Relaxed structures: LaYAl2

In LaYAl2, one Al atom in 16 was replaced by Ge, Cd or In. All runs used one cell of 32 atoms, in which the atoms and the lattice relaxed.

LaYAl2 (P4/mmm), relaxed in r2SCAN:
{"group": "P4/mmm", "cell": {"a": 3.707, "c": 7.417}, "sites": [["Al", "2h", 0.5, 0.5, 0.2745], ["La", "1a", 0, 0, 0], ["Y", "1b", 0, 0, 0.5]]}

LaYAl2 (P4/mmm), relaxed in r2SCAN+SOC:
{"group": "P4/mmm", "cell": {"a": 3.707, "c": 7.414}, "sites": [["Al", "2h", 0.5, 0.5, 0.2744], ["La", "1a", 0, 0, 0], ["Y", "1b", 0, 0, 0.5]]}

LaYAl2 (P4/mmm), relaxed in HSE06:
{"group": "P4/mmm", "cell": {"a": 3.697, "c": 7.404}, "sites": [["Al", "2h", 0.5, 0.5, 0.2728], ["La", "1a", 0, 0, 0], ["Y", "1b", 0, 0, 0.5]]}

LaYAl2 (P4/mmm), relaxed in HISS:
{"group": "P4/mmm", "cell": {"a": 3.698, "c": 7.397}, "sites": [["Al", "2h", 0.5, 0.5, 0.2736], ["La", "1a", 0, 0, 0], ["Y", "1b", 0, 0, 0.5]]}

Ge substituting for Al in LaYAl2 (P4/mmm), 1 in 16, relaxed in r2SCAN:
{"group": "I4mm", "cell": {"a": 10.493, "c": 14.795}, "sites": [["Al", "2a", 0, 0, 0.3883], ["Al", "2a", 0, 0, 0.614], ["Al", "2a", 0, 0, 0.8802], ["Al", "4b", 0, 0.5, 0.1112], ["Al", "4b", 0, 0.5, 0.3892], ["Al", "8c", 0.2445, 0.2445, 0.6127], ["Al", "8c", 0.2496, 0.2496, 0.8878], ["Ge", "2a", 0, 0, 0.1129], ["La", "8d", 0, 0.2458, 0.248], ["La", "8d", 0, 0.2547, 0.7516], ["Y", "8d", 0, 0.2454, 0.0029], ["Y", "8d", 0, 0.2505, 0.498]]}

Ge substituting for Al in LaYAl2 (P4/mmm), 1 in 16, relaxed in PBEsol:
{"group": "I4mm", "cell": {"a": 10.322, "c": 14.68}, "sites": [["Al", "2a", 0, 0, 0.3698], ["Al", "2a", 0, 0, 0.6354], ["Al", "2a", 0, 0, 0.8621], ["Al", "4b", 0, 0.5, 0.1364], ["Al", "4b", 0, 0.5, 0.3632], ["Al", "8c", 0.2447, 0.2447, 0.6358], ["Al", "8c", 0.2496, 0.2496, 0.3637], ["Ge", "2a", 0, 0, 0.1366], ["La", "8d", 0, 0.2456, 0.0019], ["La", "8d", 0, 0.2537, 0.4985], ["Y", "8d", 0, 0.2463, 0.2474], ["Y", "8d", 0, 0.2512, 0.7518]]}

Ge substituting for Al in LaYAl2 (P4/mmm), 1 in 16, relaxed in r2SCAN+SOC:
{"group": "I4mm", "cell": {"a": 10.493, "c": 14.791}, "sites": [["Al", "2a", 0, 0, 0.3882], ["Al", "2a", 0, 0, 0.614], ["Al", "2a", 0, 0, 0.8802], ["Al", "4b", 0, 0.5, 0.1113], ["Al", "4b", 0, 0.5, 0.3891], ["Al", "8c", 0.2445, 0.2445, 0.6127], ["Al", "8c", 0.2496, 0.2496, 0.8877], ["Ge", "2a", 0, 0, 0.1129], ["La", "8d", 0, 0.2458, 0.248], ["La", "8d", 0, 0.2547, 0.7516], ["Y", "8d", 0, 0.2454, 0.0029], ["Y", "8d", 0, 0.2505, 0.498]]}

Ge substituting for Al in LaYAl2 (P4/mmm), 1 in 16, relaxed in HSE06:
{"group": "I4mm", "cell": {"a": 10.463, "c": 14.787}, "sites": [["Al", "2a", 0, 0, 0.3876], ["Al", "2a", 0, 0, 0.6147], ["Al", "2a", 0, 0, 0.8804], ["Al", "4b", 0, 0.5, 0.1129], ["Al", "4b", 0, 0.5, 0.3876], ["Al", "8c", 0.2447, 0.2447, 0.6137], ["Al", "8c", 0.2499, 0.2499, 0.8868], ["Ge", "2a", 0, 0, 0.1124], ["La", "8d", 0, 0.2458, 0.2481], ["La", "8d", 0, 0.254, 0.7517], ["Y", "8d", 0, 0.2463, 0.0026], ["Y", "8d", 0, 0.2508, 0.4982]]}

Ge substituting for Al in LaYAl2 (P4/mmm), 1 in 16, relaxed in HISS:
{"group": "I4mm", "cell": {"a": 10.467, "c": 14.775}, "sites": [["Al", "2a", 0, 0, 0.3878], ["Al", "2a", 0, 0, 0.6146], ["Al", "2a", 0, 0, 0.8805], ["Al", "4b", 0, 0.5, 0.1122], ["Al", "4b", 0, 0.5, 0.3883], ["Al", "8c", 0.2445, 0.2445, 0.6132], ["Al", "8c", 0.25, 0.25, 0.8873], ["Ge", "2a", 0, 0, 0.1118], ["La", "8d", 0, 0.2456, 0.248], ["La", "8d", 0, 0.2543, 0.7518], ["Y", "8d", 0, 0.246, 0.0027], ["Y", "8d", 0, 0.2506, 0.4982]]}

Cd substituting for Al in LaYAl2 (P4/mmm), 1 in 16, relaxed in r2SCAN:
{"group": "I4mm", "cell": {"a": 10.528, "c": 14.816}, "sites": [["Al", "2a", 0, 0, 0.3817], ["Al", "2a", 0, 0, 0.6162], ["Al", "2a", 0, 0, 0.8848], ["Al", "4b", 0, 0.5, 0.109], ["Al", "4b", 0, 0.5, 0.3911], ["Al", "8c", 0.2474, 0.2474, 0.1122], ["Al", "8c", 0.2498, 0.2498, 0.3877], ["Cd", "2a", 0, 0, 0.1145], ["La", "8d", 0, 0.2516, 0.7495], ["La", "8d", 0, 0.2551, 0.2515], ["Y", "8d", 0, 0.2467, 0.5009], ["Y", "8d", 0, 0.2493, 0.9988]]}

Cd substituting for Al in LaYAl2 (P4/mmm), 1 in 16, relaxed in PBEsol:
{"group": "I4mm", "cell": {"a": 10.362, "c": 14.7}, "sites": [["Al", "2a", 0, 0, 0.3649], ["Al", "2a", 0, 0, 0.634], ["Al", "2a", 0, 0, 0.8678], ["Al", "4b", 0, 0.5, 0.1384], ["Al", "4b", 0, 0.5, 0.3615], ["Al", "8c", 0.2479, 0.2479, 0.1364], ["Al", "8c", 0.2498, 0.2498, 0.8636], ["Cd", "2a", 0, 0, 0.1366], ["La", "8d", 0, 0.2508, 0.5004], ["La", "8d", 0, 0.2537, 0.9986], ["Y", "8d", 0, 0.2477, 0.7492], ["Y", "8d", 0, 0.2504, 0.2511]]}

Cd substituting for Al in LaYAl2 (P4/mmm), 1 in 16, relaxed in r2SCAN+SOC:
{"group": "I4mm", "cell": {"a": 10.53, "c": 14.808}, "sites": [["Al", "2a", 0, 0, 0.3816], ["Al", "2a", 0, 0, 0.6163], ["Al", "2a", 0, 0, 0.8846], ["Al", "4b", 0, 0.5, 0.109], ["Al", "4b", 0, 0.5, 0.3911], ["Al", "8c", 0.2475, 0.2475, 0.1123], ["Al", "8c", 0.2497, 0.2497, 0.3876], ["Cd", "2a", 0, 0, 0.1146], ["La", "8d", 0, 0.2517, 0.7495], ["La", "8d", 0, 0.2551, 0.2515], ["Y", "8d", 0, 0.2467, 0.5009], ["Y", "8d", 0, 0.2493, 0.9988]]}

Cd substituting for Al in LaYAl2 (P4/mmm), 1 in 16, relaxed in HSE06:
{"group": "I4mm", "cell": {"a": 10.5, "c": 14.807}, "sites": [["Al", "2a", 0, 0, 0.3816], ["Al", "2a", 0, 0, 0.6161], ["Al", "2a", 0, 0, 0.8855], ["Al", "4b", 0, 0.5, 0.1109], ["Al", "4b", 0, 0.5, 0.3891], ["Al", "8c", 0.2471, 0.2471, 0.1132], ["Al", "8c", 0.2498, 0.2498, 0.3867], ["Cd", "2a", 0, 0, 0.1139], ["La", "8d", 0, 0.2506, 0.7495], ["La", "8d", 0, 0.2543, 0.2516], ["Y", "8d", 0, 0.2473, 0.501], ["Y", "8d", 0, 0.2505, 0.9987]]}

Cd substituting for Al in LaYAl2 (P4/mmm), 1 in 16, relaxed in HISS:
{"group": "I4mm", "cell": {"a": 10.501, "c": 14.803}, "sites": [["Al", "2a", 0, 0, 0.3819], ["Al", "2a", 0, 0, 0.6158], ["Al", "2a", 0, 0, 0.8857], ["Al", "4b", 0, 0.5, 0.1106], ["Al", "4b", 0, 0.5, 0.3895], ["Al", "8c", 0.2472, 0.2472, 0.1129], ["Al", "8c", 0.2498, 0.2498, 0.387], ["Cd", "2a", 0, 0, 0.1137], ["La", "8d", 0, 0.2506, 0.7495], ["La", "8d", 0, 0.2543, 0.2516], ["Y", "8d", 0, 0.2473, 0.501], ["Y", "8d", 0, 0.2504, 0.9987]]}

In substituting for Al in LaYAl2 (P4/mmm), 1 in 16, relaxed in r2SCAN:
{"group": "I4mm", "cell": {"a": 10.514, "c": 14.878}, "sites": [["Al", "2a", 0, 0, 0.3635], ["Al", "2a", 0, 0, 0.6366], ["Al", "2a", 0, 0, 0.8644], ["Al", "4b", 0, 0.5, 0.1376], ["Al", "4b", 0, 0.5, 0.3623], ["Al", "8c", 0.249, 0.249, 0.1374], ["Al", "8c", 0.2497, 0.2497, 0.8626], ["In", "2a", 0, 0, 0.1363], ["La", "8d", 0, 0.2495, 0.5005], ["La", "8d", 0, 0.2537, 0.9983], ["Y", "8d", 0, 0.2488, 0.7493], ["Y", "8d", 0, 0.2526, 0.2517]]}

In substituting for Al in LaYAl2 (P4/mmm), 1 in 16, relaxed in PBEsol:
{"group": "I4mm", "cell": {"a": 10.35, "c": 14.747}, "sites": [["Al", "2a", 0, 0, 0.3641], ["Al", "2a", 0, 0, 0.6356], ["Al", "2a", 0, 0, 0.8653], ["Al", "4b", 0, 0.5, 0.1359], ["Al", "4b", 0, 0.5, 0.3639], ["Al", "8c", 0.2491, 0.2491, 0.136], ["Al", "8c", 0.2497, 0.2497, 0.8639], ["In", "2a", 0, 0, 0.1363], ["La", "8d", 0, 0.2493, 0.5004], ["La", "8d", 0, 0.2531, 0.9984], ["Y", "8d", 0, 0.249, 0.7493], ["Y", "8d", 0, 0.2531, 0.2517]]}

In substituting for Al in LaYAl2 (P4/mmm), 1 in 16, relaxed in r2SCAN+SOC:
{"group": "I4mm", "cell": {"a": 10.514, "c": 14.873}, "sites": [["Al", "2a", 0, 0, 0.3636], ["Al", "2a", 0, 0, 0.6366], ["Al", "2a", 0, 0, 0.8644], ["Al", "4b", 0, 0.5, 0.1376], ["Al", "4b", 0, 0.5, 0.3623], ["Al", "8c", 0.249, 0.249, 0.1373], ["Al", "8c", 0.2497, 0.2497, 0.8627], ["In", "2a", 0, 0, 0.1364], ["La", "8d", 0, 0.2495, 0.5004], ["La", "8d", 0, 0.2536, 0.9983], ["Y", "8d", 0, 0.2488, 0.7493], ["Y", "8d", 0, 0.2525, 0.2517]]}

In substituting for Al in LaYAl2 (P4/mmm), 1 in 16, relaxed in HSE06:
{"group": "I4mm", "cell": {"a": 10.485, "c": 14.854}, "sites": [["Al", "2a", 0, 0, 0.3636], ["Al", "2a", 0, 0, 0.6361], ["Al", "2a", 0, 0, 0.8648], ["Al", "4b", 0, 0.5, 0.1362], ["Al", "4b", 0, 0.5, 0.3637], ["Al", "8c", 0.2489, 0.2489, 0.1365], ["Al", "8c", 0.2497, 0.2497, 0.8635], ["In", "2a", 0, 0, 0.1366], ["La", "8d", 0, 0.2491, 0.5004], ["La", "8d", 0, 0.2529, 0.9984], ["Y", "8d", 0, 0.2491, 0.7493], ["Y", "8d", 0, 0.2532, 0.2517]]}

In substituting for Al in LaYAl2 (P4/mmm), 1 in 16, relaxed in HISS:
{"group": "I4mm", "cell": {"a": 10.488, "c": 14.842}, "sites": [["Al", "2a", 0, 0, 0.3633], ["Al", "2a", 0, 0, 0.6366], ["Al", "2a", 0, 0, 0.8644], ["Al", "4b", 0, 0.5, 0.1366], ["Al", "4b", 0, 0.5, 0.3633], ["Al", "8c", 0.249, 0.249, 0.1369], ["Al", "8c", 0.2497, 0.2497, 0.8631], ["In", "2a", 0, 0, 0.1369], ["La", "8d", 0, 0.2492, 0.5004], ["La", "8d", 0, 0.2529, 0.9984], ["Y", "8d", 0, 0.2491, 0.7493], ["Y", "8d", 0, 0.2531, 0.2516]]}
